Relaxed structures: TaNbCo2

In TaNbCo2, every Nb atom was replaced by Ti, V, Mo or W. Each began in the structure of TaNbCo2, and the atoms and the lattice relaxed within its symmetry.

TaNbCo2 (P21/m), relaxed in PBEsol (VASP):
{"group": "P2_1/m", "cell": {"a": 4.944, "b": 3.905, "c": 6.049, "beta": 107.83}, "sites": [["Co", "2e", 0.3225, 0.25, 0.206], ["Co", "2e", 0.323, 0.25, 0.7053], ["Nb", "2e", 0.2164, 0.75, 0.9284], ["Ta", "2e", 0.2177, 0.75, 0.4299]]}

TaTiCo2 (P21/m), relaxed in PBEsol (VASP):
{"group": "P2_1/m", "cell": {"a": 4.938, "b": 3.976, "c": 5.788, "beta": 110.14}, "sites": [["Co", "2e", 0.3182, 0.25, 0.1936], ["Co", "2e", 0.323, 0.25, 0.7034], ["Ta", "2e", 0.2149, 0.75, 0.4201], ["Ti", "2e", 0.2173, 0.75, 0.9208]]}

TaVCo2 (P21/m), relaxed in PBEsol (VASP):
{"group": "P2_1/m", "cell": {"a": 4.794, "b": 3.818, "c": 5.863, "beta": 108.1}, "sites": [["Co", "2e", 0.3178, 0.25, 0.1788], ["Co", "2e", 0.3247, 0.25, 0.7299], ["Ta", "2e", 0.2171, 0.75, 0.4269], ["V", "2e", 0.2073, 0.75, 0.9284]]}

TaMoCo2 (P21/m), relaxed in PBEsol (VASP):
{"group": "P2_1/m", "cell": {"a": 5.088, "b": 4.275, "c": 5.361, "beta": 115.96}, "sites": [["Co", "2e", 0.3238, 0.25, 0.1559], ["Co", "2e", 0.3341, 0.25, 0.677], ["Mo", "2e", 0.1833, 0.75, 0.8899], ["Ta", "2e", 0.1933, 0.75, 0.3941]]}

TaWCo2 (P21/m), relaxed in PBEsol (VASP):
{"group": "P2_1/m", "cell": {"a": 4.87, "b": 4.142, "c": 5.517, "beta": 106.74}, "sites": [["Co", "2e", 0.3254, 0.25, 0.1943], ["Co", "2e", 0.3315, 0.25, 0.7189], ["Ta", "2e", 0.2121, 0.75, 0.4277], ["W", "2e", 0.1957, 0.75, 0.9224]]}

TaVCo2 (P21/m), held on the lattice of TaNbCo2, relaxed in r2SCAN (VASP):
{"group": "P2_1/m", "cell": {"a": 4.986, "b": 3.927, "c": 6.061, "beta": 107.7}, "sites": [["Co", "2e", 0.3183, 0.25, 0.182], ["Co", "2e", 0.3226, 0.25, 0.7265], ["Ta", "2e", 0.2184, 0.75, 0.4271], ["V", "2e", 0.2163, 0.75, 0.9302]]}

TaVCo2 (P21/m), held on the lattice of TaNbCo2, relaxed in PBEsol (VASP):
{"group": "P2_1/m", "cell": {"a": 4.944, "b": 3.905, "c": 6.049, "beta": 107.83}, "sites": [["Co", "2e", 0.3197, 0.25, 0.1805], ["Co", "2e", 0.323, 0.25, 0.7283], ["Ta", "2e", 0.2187, 0.75, 0.4274], ["V", "2e", 0.2129, 0.75, 0.9301]]}
